Cd2Hg2STe3 (Pmm2)

The starting structure is that of CdTe (F-43m), with 1/2 of the Cd replaced by Hg and 1/4 of the Te replaced by S in one ordered arrangement.

The geometry is from r2SCAN (our DFT code, 500 eV cutoff) under symmetry constraints. Single-point runs followed with the hybrid HSE06 (VASP).

Computing times, on virtual CPUs of a shared AMD EPYC server
Method | k-points | One run
r2SCAN (our DFT code) | 6×6×2 | 1.9 min on 1 CPU
r2SCAN+SOC (our DFT code) | 6×6×2 | 3.6 min on 2 CPUs
TASK (VASP) | 6×6×2 | not given
HSE06 (VASP) | 4×4×1 | not given
r2SCANh (VASP) | 4×4×1 | not given
One run is the wall time to compute the 8-atom cell from scratch, at fixed geometry with those k-points, plus any analysis of its bands, orbitals and charges, which differs between methods.

Spin-orbit coupling is left out of the properties listed below, though the crystal holds Hg and Te. The formation energy's elemental references include the S8 molecule. For the thermal conductivity, force constants were fitted to randomly displaced supercells, with k-meshes of their own, for the phonons' Boltzmann equation with three-phonon, four-phonon and isotope scattering. The crystal is perfect, ordered and at its 0 K volume, and conduction and scattering by electrons are left out. With r2SCAN or PBEsol, half of about 90 measured crystals came within a fifth and nine in ten within a factor of 2, not counting the softest and most anharmonic, for which no value is given. Heat that tunnels between modes is added, by Wigner's formula. Where a gap was too narrow for Born charges, long-range dipole forces are left out, which in tests changed a value by up to about 10%. Where vibrations are sensitive to thermal motion, as here, PBEsol has typically come out a sixth too low. A random alloy can conduct several times less than an ordered one, and tens of times less if its masses differ widely. A learned potential lacks long-range dipole forces, and is typically 10 to 25% from DFT.

Property | r2SCAN | HSE06
Band gap (eV) | 0.21 | 0.62
Formation energy (eV/atom) | −0.392 | n/a
Volume per atom (Å³) | 32.73 | n/a
Mean lattice thermal conductivity at 300 K (W/(m K)) | 0.71 | n/a

The r2SCAN gap is so narrow that the bands may be crossed or inverted. PBEsol in our DFT code disagrees on the mean lattice thermal conductivity at 300 K, giving 1.04 W/(m K).

At 0 K, r2SCAN finds no imaginary vibration at the zone centre.

The crystal is orthorhombic (Pmm2). Its primitive cell in fractional coordinates:
a, b, c = 4.546, 4.547, 12.669 Å; α, β, γ = 90°, 90°, 90°
S 0.5 0 0.8774
Cd 0 0 0.9773
Cd 0 0 0.5076
Te 0.5 0 0.3756
Te 0 0.5 0.6399
Te 0 0.5 0.1092
Hg 0.5 0.5 0.2415
Hg 0.5 0.5 0.7716